Relaxed structures: PbSnO2

One point defect at a time was put into PbSnO2: Sn vacancy; Pb vacancy; Sn-on-Pb antisite. The perfect cell has 32 atoms. Its lattice was held, and the atoms relaxed.

A neutral Sn vacancy in PbSnO2 (P4mm), 32-atom cell, relaxed in rev-vdW-DF2 (VASP):
{"group": "I4mm", "cell": {"a": 11.089, "c": 9.876}, "sites": [["O", "8c", 0.1254, 0.1254, 0.9982], ["O", "8c", 0.1391, 0.1391, 0.498], ["O", "16e", 0.1206, 0.377, 0.0128], ["Pb", "8d", 0, 0.2437, 0.3821], ["Pb", "8d", 0, 0.2578, 0.873], ["Sn", "2a", 0, 0, 0.1047], ["Sn", "4b", 0, 0.5, 0.1168], ["Sn", "8c", 0.2489, 0.2489, 0.1101]]}

A neutral Pb vacancy in PbSnO2 (P4mm), 32-atom cell, relaxed in rev-vdW-DF2 (VASP):
{"group": "I4mm", "cell": {"a": 11.089, "c": 9.876}, "sites": [["O", "8c", 0.126, 0.126, 0.5069], ["O", "8c", 0.134, 0.134, 0.0195], ["O", "16e", 0.1226, 0.3771, 0.0024], ["Pb", "2a", 0, 0, 0.3762], ["Pb", "4b", 0, 0.5, 0.3701], ["Pb", "8c", 0.2458, 0.2458, 0.8759], ["Sn", "8d", 0, 0.2454, 0.1094], ["Sn", "8d", 0, 0.2528, 0.6111]]}

A neutral Sn-on-Pb antisite in PbSnO2 (P4mm), 32-atom cell, relaxed in rev-vdW-DF2 (VASP):
{"group": "I4mm", "cell": {"a": 11.089, "c": 9.876}, "sites": [["O", "8c", 0.1217, 0.1217, 0.0051], ["O", "8c", 0.1251, 0.1251, 0.5055], ["O", "16e", 0.125, 0.3738, 0.0062], ["Pb", "2a", 0, 0, 0.3729], ["Pb", "4b", 0, 0.5, 0.3737], ["Pb", "8c", 0.2491, 0.2491, 0.873], ["Sn", "2a", 0, 0, 0.8882], ["Sn", "8d", 0, 0.2481, 0.6138], ["Sn", "8d", 0, 0.2513, 0.113]]}
